Relaxed structures: CrSi2

In CrSi2, every Si atom was replaced by Ge, Sn or Pb. Each began in the structure of CrSi2, and the atoms and the lattice relaxed within its symmetry.

CrSi2 (I4/mmm), relaxed in r2SCAN (our DFT code):
{"group": "I4/mmm", "cell": {"a": 3.054, "c": 7.471}, "sites": [["Cr", "2a", 0, 0, 0], ["Si", "4e", 0, 0, 0.3373]]}

CrSi2 (I4/mmm), relaxed in optB88-vdW (VASP):
{"group": "I4/mmm", "cell": {"a": 3.097, "c": 7.546}, "sites": [["Cr", "2a", 0, 0, 0], ["Si", "4e", 0, 0, 0.3374]]}

CrSi2 (I4/mmm), relaxed in LAK (VASP):
{"group": "I4/mmm", "cell": {"a": 3.067, "c": 7.507}, "sites": [["Cr", "2a", 0, 0, 0], ["Si", "4e", 0, 0, 0.3371]]}

CrSi2 (I4/mmm), relaxed in HSE06 (our DFT code):
{"group": "I4/mmm", "cell": {"a": 3.037, "c": 7.464}, "sites": [["Cr", "2a", 0, 0, 0], ["Si", "4e", 0, 0, 0.339]]}

CrSi2 (I4/mmm), relaxed in LDA (CP2K):
{"group": "I4/mmm", "cell": {"a": 3.028, "c": 7.398}, "sites": [["Cr", "2a", 0, 0, 0], ["Si", "4e", 0, 0, 0.3373]]}

CrGe2 (I4/mmm), relaxed in PBEsol (our DFT code):
{"group": "I4/mmm", "cell": {"a": 3.188, "c": 7.949}, "sites": [["Cr", "2a", 0, 0, 0], ["Ge", "4e", 0, 0, 0.3402]]}

CrGe2 (I4/mmm), relaxed in LAK (VASP):
{"group": "I4/mmm", "cell": {"a": 3.226, "c": 8.014}, "sites": [["Cr", "2a", 0, 0, 0], ["Ge", "4e", 0, 0, 0.3408]]}

CrGe2 (I4/mmm), relaxed in HSE06 (our DFT code):
{"group": "I4/mmm", "cell": {"a": 3.181, "c": 7.935}, "sites": [["Cr", "2a", 0, 0, 0], ["Ge", "4e", 0, 0, 0.3417]]}

CrGe2 (I4/mmm), relaxed in LDA (CP2K):
{"group": "I4/mmm", "cell": {"a": 3.156, "c": 7.85}, "sites": [["Cr", "2a", 0, 0, 0], ["Ge", "4e", 0, 0, 0.3408]]}

CrSn2 (I4/mmm), relaxed in PBEsol (our DFT code):
{"group": "I4/mmm", "cell": {"a": 3.467, "c": 9.101}, "sites": [["Cr", "2a", 0, 0, 0], ["Sn", "4e", 0, 0, 0.3456]]}

CrSn2 (I4/mmm), relaxed in optB88-vdW (VASP):
{"group": "I4/mmm", "cell": {"a": 3.507, "c": 9.353}, "sites": [["Cr", "2a", 0, 0, 0], ["Sn", "4e", 0, 0, 0.3475]]}

CrSn2 (I4/mmm), relaxed in LAK (VASP):
{"group": "I4/mmm", "cell": {"a": 3.537, "c": 9.246}, "sites": [["Cr", "2a", 0, 0, 0], ["Sn", "4e", 0, 0, 0.3463]]}

CrSn2 (I4/mmm), relaxed in HSE06 (our DFT code):
{"group": "I4/mmm", "cell": {"a": 3.464, "c": 9.118}, "sites": [["Cr", "2a", 0, 0, 0], ["Sn", "4e", 0, 0, 0.3468]]}

CrSn2 (I4/mmm), relaxed in LDA (CP2K):
{"group": "I4/mmm", "cell": {"a": 3.432, "c": 8.993}, "sites": [["Cr", "2a", 0, 0, 0], ["Sn", "4e", 0, 0, 0.346]]}

CrPb2 (I4/mmm), spin-polarized, not the ground state, relaxed in r2SCAN (our DFT code):
{"group": "I4/mmm", "cell": {"a": 3.402, "c": 13.665}, "sites": [["Cr", "2a", 0, 0, 0], ["Pb", "4e", 0, 0, 0.3637]]}

CrPb2 (I4/mmm), spin-polarized, not the ground state, relaxed in PBEsol (our DFT code):
{"group": "I4/mmm", "cell": {"a": 3.368, "c": 12.939}, "sites": [["Cr", "2a", 0, 0, 0], ["Pb", "4e", 0, 0, 0.3608]]}

CrPb2 (I4/mmm), spin-polarized, not the ground state, relaxed in LAK (VASP):
{"group": "I4/mmm", "cell": {"a": 3.55, "c": 14.299}, "sites": [["Cr", "2a", 0, 0, 0], ["Pb", "4e", 0, 0, 0.373]]}

CrPb2 (I4/mmm), spin-polarized, not the ground state, relaxed in HSE06 (our DFT code) (doubtful: it relaxed to a cell whose proportions differ from the given one's by over 8%):
{"group": "I4/mmm", "cell": {"a": 3.528, "c": 12.437}, "sites": [["Cr", "2a", 0, 0, 0], ["Pb", "4e", 0, 0, 0.3507]]}

CrPb2 (I4/mmm), spin-polarized, not the ground state, relaxed in LDA (CP2K):
{"group": "I4/mmm", "cell": {"a": 3.304, "c": 12.679}, "sites": [["Cr", "2a", 0, 0, 0], ["Pb", "4e", 0, 0, 0.3611]]}

CrGe2 (I4/mmm), held on the lattice of CrSi2, relaxed in r2SCAN (our DFT code):
{"group": "I4/mmm", "cell": {"a": 3.054, "c": 7.471}, "sites": [["Cr", "2a", 0, 0, 0], ["Ge", "4e", 0, 0, 0.3382]]}

CrGe2 (I4/mmm), held on the lattice of CrSi2, relaxed in PBEsol (our DFT code):
{"group": "I4/mmm", "cell": {"a": 3.052, "c": 7.477}, "sites": [["Cr", "2a", 0, 0, 0], ["Ge", "4e", 0, 0, 0.3379]]}

CrGe2 (I4/mmm), held on the lattice of CrSi2, relaxed in LAK (VASP):
{"group": "I4/mmm", "cell": {"a": 3.067, "c": 7.507}, "sites": [["Cr", "2a", 0, 0, 0], ["Ge", "4e", 0, 0, 0.3379]]}

CrGe2 (I4/mmm), held on the lattice of CrSi2, relaxed in HSE06 (our DFT code):
{"group": "I4/mmm", "cell": {"a": 3.037, "c": 7.464}, "sites": [["Cr", "2a", 0, 0, 0], ["Ge", "4e", 0, 0, 0.3392]]}

CrGe2 (I4/mmm), held on the lattice of CrSi2, relaxed in LDA (CP2K):
{"group": "I4/mmm", "cell": {"a": 3.028, "c": 7.398}, "sites": [["Cr", "2a", 0, 0, 0], ["Ge", "4e", 0, 0, 0.3384]]}
